Relaxed structures: Ti2Ag

A uniaxial stress strained Ti2Ag along [100]. Positive strain is tensile. The atoms and the rest of the lattice relaxed, so that the only stress is the imposed one.

Ti2Ag (I4/mmm), relaxed in GAM (VASP):
{"group": "I4/mmm", "cell": {"a": 2.941, "c": 12.311}, "sites": [["Ag", "2a", 0, 0, 0], ["Ti", "4e", 0, 0, 0.3264]]}

Ti2Ag (I4/mmm), relaxed in rSCAN (VASP):
{"group": "I4/mmm", "cell": {"a": 2.936, "c": 11.858}, "sites": [["Ag", "2a", 0, 0, 0], ["Ti", "4e", 0, 0, 0.328]]}

Ti2Ag (I4/mmm), -2% uniaxial strain along [100], relaxed in r2SCAN (our DFT code):
{"group": "Immm", "cell": {"a": 2.883, "b": 2.924, "c": 12.084}, "sites": [["Ag", "2a", 0, 0, 0], ["Ti", "4i", 0, 0, 0.3281]]}

Ti2Ag (I4/mmm), -2% uniaxial strain along [100], relaxed in PBEsol (our DFT code):
{"group": "Immm", "cell": {"a": 2.842, "b": 2.882, "c": 12.077}, "sites": [["Ag", "2a", 0, 0, 0], ["Ti", "4i", 0, 0, 0.3282]]}

Ti2Ag (I4/mmm), -2% uniaxial strain along [100], relaxed in LDA (VASP):
{"group": "Immm", "cell": {"a": 2.787, "b": 2.825, "c": 12.113}, "sites": [["Ag", "2a", 0, 0, 0], ["Ti", "4i", 0, 0, 0.328]]}

Ti2Ag (I4/mmm), -2% uniaxial strain along [100], relaxed in GAM (VASP):
{"group": "Immm", "cell": {"a": 2.882, "b": 2.92, "c": 12.561}, "sites": [["Ag", "2a", 0, 0, 0], ["Ti", "4i", 0, 0, 0.3259]]}

Ti2Ag (I4/mmm), -2% uniaxial strain along [100], relaxed in rSCAN (VASP):
{"group": "Immm", "cell": {"a": 2.877, "b": 2.919, "c": 12.086}, "sites": [["Ag", "2a", 0, 0, 0], ["Ti", "4i", 0, 0, 0.3277]]}

Ti2Ag (I4/mmm), -2% uniaxial strain along [100], relaxed in HSE06 (our DFT code):
{"group": "Immm", "cell": {"a": 2.881, "b": 2.927, "c": 12.09}, "sites": [["Ag", "2a", 0, 0, 0], ["Ti", "4i", 0, 0, 0.3267]]}

Ti2Ag (I4/mmm), -1% uniaxial strain along [100], relaxed in r2SCAN (our DFT code):
{"group": "Immm", "cell": {"a": 2.912, "b": 2.933, "c": 11.962}, "sites": [["Ag", "2a", 0, 0, 0], ["Ti", "4i", 0, 0, 0.3284]]}

Ti2Ag (I4/mmm), -1% uniaxial strain along [100], relaxed in PBEsol (our DFT code):
{"group": "Immm", "cell": {"a": 2.871, "b": 2.89, "c": 11.966}, "sites": [["Ag", "2a", 0, 0, 0], ["Ti", "4i", 0, 0, 0.3284]]}

Ti2Ag (I4/mmm), -1% uniaxial strain along [100], relaxed in LDA (VASP):
{"group": "Immm", "cell": {"a": 2.815, "b": 2.835, "c": 11.992}, "sites": [["Ag", "2a", 0, 0, 0], ["Ti", "4i", 0, 0, 0.3282]]}

Ti2Ag (I4/mmm), -1% uniaxial strain along [100], relaxed in GAM (VASP):
{"group": "Immm", "cell": {"a": 2.911, "b": 2.931, "c": 12.432}, "sites": [["Ag", "2a", 0, 0, 0], ["Ti", "4i", 0, 0, 0.3262]]}

Ti2Ag (I4/mmm), -1% uniaxial strain along [100], relaxed in rSCAN (VASP):
{"group": "Immm", "cell": {"a": 2.907, "b": 2.929, "c": 11.969}, "sites": [["Ag", "2a", 0, 0, 0], ["Ti", "4i", 0, 0, 0.3279]]}

Ti2Ag (I4/mmm), -1% uniaxial strain along [100], relaxed in HSE06 (our DFT code):
{"group": "Immm", "cell": {"a": 2.91, "b": 2.932, "c": 11.996}, "sites": [["Ag", "2a", 0, 0, 0], ["Ti", "4i", 0, 0, 0.3268]]}

Ti2Ag (I4/mmm), +1% uniaxial strain along [100], relaxed in r2SCAN (our DFT code):
{"group": "Immm", "cell": {"a": 2.95, "b": 2.971, "c": 11.732}, "sites": [["Ag", "2a", 0, 0, 0], ["Ti", "4i", 0, 0, 0.3288]]}

Ti2Ag (I4/mmm), +1% uniaxial strain along [100], relaxed in PBEsol (our DFT code):
{"group": "Immm", "cell": {"a": 2.91, "b": 2.929, "c": 11.72}, "sites": [["Ag", "2a", 0, 0, 0], ["Ti", "4i", 0, 0, 0.3288]]}

Ti2Ag (I4/mmm), +1% uniaxial strain along [100], relaxed in LDA (VASP):
{"group": "Immm", "cell": {"a": 2.852, "b": 2.872, "c": 11.766}, "sites": [["Ag", "2a", 0, 0, 0], ["Ti", "4i", 0, 0, 0.3286]]}

Ti2Ag (I4/mmm), +1% uniaxial strain along [100], relaxed in GAM (VASP):
{"group": "Immm", "cell": {"a": 2.949, "b": 2.97, "c": 12.202}, "sites": [["Ag", "2a", 0, 0, 0], ["Ti", "4i", 0, 0, 0.3266]]}

Ti2Ag (I4/mmm), +1% uniaxial strain along [100], relaxed in rSCAN (VASP):
{"group": "Immm", "cell": {"a": 2.943, "b": 2.965, "c": 11.756}, "sites": [["Ag", "2a", 0, 0, 0], ["Ti", "4i", 0, 0, 0.3283]]}

Ti2Ag (I4/mmm), +1% uniaxial strain along [100], relaxed in HSE06 (our DFT code):
{"group": "Immm", "cell": {"a": 2.952, "b": 2.969, "c": 11.752}, "sites": [["Ag", "2a", 0, 0, 0], ["Ti", "4i", 0, 0, 0.3275]]}

Ti2Ag (I4/mmm), +2% uniaxial strain along [100], relaxed in r2SCAN (our DFT code):
{"group": "Immm", "cell": {"a": 2.957, "b": 3.001, "c": 11.63}, "sites": [["Ag", "2a", 0, 0, 0], ["Ti", "4i", 0, 0, 0.3289]]}

Ti2Ag (I4/mmm), +2% uniaxial strain along [100], relaxed in PBEsol (our DFT code):
{"group": "Immm", "cell": {"a": 2.917, "b": 2.958, "c": 11.61}, "sites": [["Ag", "2a", 0, 0, 0], ["Ti", "4i", 0, 0, 0.3289]]}

Ti2Ag (I4/mmm), +2% uniaxial strain along [100], relaxed in LDA (VASP):
{"group": "Immm", "cell": {"a": 2.863, "b": 2.9, "c": 11.641}, "sites": [["Ag", "2a", 0, 0, 0], ["Ti", "4i", 0, 0, 0.3288]]}

Ti2Ag (I4/mmm), +2% uniaxial strain along [100], relaxed in GAM (VASP):
{"group": "Immm", "cell": {"a": 2.957, "b": 2.999, "c": 12.093}, "sites": [["Ag", "2a", 0, 0, 0], ["Ti", "4i", 0, 0, 0.3268]]}

Ti2Ag (I4/mmm), +2% uniaxial strain along [100], relaxed in rSCAN (VASP):
{"group": "Immm", "cell": {"a": 2.948, "b": 2.995, "c": 11.661}, "sites": [["Ag", "2a", 0, 0, 0], ["Ti", "4i", 0, 0, 0.3285]]}

Ti2Ag (I4/mmm), +2% uniaxial strain along [100], relaxed in HSE06 (our DFT code):
{"group": "Immm", "cell": {"a": 2.963, "b": 2.998, "c": 11.623}, "sites": [["Ag", "2a", 0, 0, 0], ["Ti", "4i", 0, 0, 0.3278]]}

Ti2Ag (I4/mmm), +2% uniaxial strain along [100], other dimensions held, relaxed in r2SCAN (our DFT code):
{"group": "Immm", "cell": {"a": 2.942, "b": 3.001, "c": 11.843}, "sites": [["Ag", "2a", 0, 0, 0], ["Ti", "4i", 0, 0, 0.3285]]}

Ti2Ag (I4/mmm), +2% uniaxial strain along [100], other dimensions held, relaxed in PBEsol (our DFT code):
{"group": "Immm", "cell": {"a": 2.9, "b": 2.958, "c": 11.842}, "sites": [["Ag", "2a", 0, 0, 0], ["Ti", "4i", 0, 0, 0.3285]]}

Ti2Ag (I4/mmm), +2% uniaxial strain along [100], other dimensions held, relaxed in LDA (VASP):
{"group": "Immm", "cell": {"a": 2.843, "b": 2.9, "c": 11.882}, "sites": [["Ag", "2a", 0, 0, 0], ["Ti", "4i", 0, 0, 0.3283]]}

Ti2Ag (I4/mmm), +2% uniaxial strain along [100], other dimensions held, relaxed in GAM (VASP):
{"group": "Immm", "cell": {"a": 2.941, "b": 2.999, "c": 12.311}, "sites": [["Ag", "2a", 0, 0, 0], ["Ti", "4i", 0, 0, 0.3263]]}

Ti2Ag (I4/mmm), +2% uniaxial strain along [100], other dimensions held, relaxed in rSCAN (VASP):
{"group": "Immm", "cell": {"a": 2.936, "b": 2.995, "c": 11.86}, "sites": [["Ag", "2a", 0, 0, 0], ["Ti", "4i", 0, 0, 0.3279]]}

Ti2Ag (I4/mmm), +2% uniaxial strain along [100], other dimensions held, relaxed in HSE06 (our DFT code):
{"group": "Immm", "cell": {"a": 2.94, "b": 2.998, "c": 11.886}, "sites": [["Ag", "2a", 0, 0, 0], ["Ti", "4i", 0, 0, 0.3269]]}
